Computed properties of Ga6Te4SeS (Cm)

Ga6Te4SeS was derived from Ga3Te2Se (C2/m; itself made from GaTe by substitution) by replacing 50% of the Se by S in an ordered pattern.

How was it computed?
VASP relaxed the cell in r2SCAN+D3(BJ), with PBE PAW potentials (S, Ga_d, Se, Te), a 450 eV cutoff, Gaussian smearing of 0.02 eV. That geometry also served for the hybrid HSE06@PBE (GPAW).

Computing times, on virtual CPUs of a shared server
Method | k-points | One run
r2SCAN+D3(BJ) (VASP) | 6×6×3 | not given
r2SCAN+D3(BJ) (GPAW) | 6×6×3 | 10 min on 8 CPUs
r2SCAN+rVV10 (VASP) | 6×6×3 | not given
HSE06@PBE (GPAW) | 3×3×2 | 2.8 min on 2 CPUs
One run is the wall time to compute the 12-atom cell from scratch, at fixed geometry with those k-points, plus any analysis of its bands, orbitals and charges, which differs between methods.

The HSE06@PBE k-mesh misses a band edge, which was reached by a step of 0.32 eV along the r2SCAN+D3(BJ) bands. Spin-orbit coupling is left out of the properties listed below, though the crystal holds Te. The formation energy's elemental references include the S8 molecule.

Where are the atoms?
The crystal is monoclinic (Cm). Its primitive cell in extended XYZ format, in Å:
12
Lattice="0 -3.9555 0 -8.8098 1.9778 -0.082 2.9051 0 -9.7953" pbc="T T T"
Ga -4.748 -1.978 -5.618
Ga -1.193 0 -4.269
Ga -2.741 -1.978 -6.961
Ga -3.204 0 -2.928
Ga -5.011 0 -9.001
Ga -0.764 -1.978 -0.895
S -3.627 -1.978 -9.121
Se -2.286 0 -0.642
Te -4.956 -1.978 -2.988
Te -0.992 0 -6.898
Te -6.219 0 -6.599
Te 0.313 -1.978 -3.343

What does the calculation predict?
Method | Band gap (eV) | Formation energy (eV/atom) | Volume per atom (Å³) | Harmonic-mean electron mass (m_e)
r2SCAN+D3(BJ) | 1.25 | −0.496 | 28.52 | 0.338
HSE06@PBE | 1.53 | n/a | n/a | n/a

In r2SCAN+D3(BJ) the gap is direct; the valence edge is mainly Te p and Ga p. PBE+D3(BJ) in the program GPAW disagrees on the band gap, giving 0.82 eV.

What is known of its stability?
At 0 K, the machine-learned potential PET-MAD-S 1.6+D3(BJ) finds no imaginary vibration in a supercell of 48 atoms.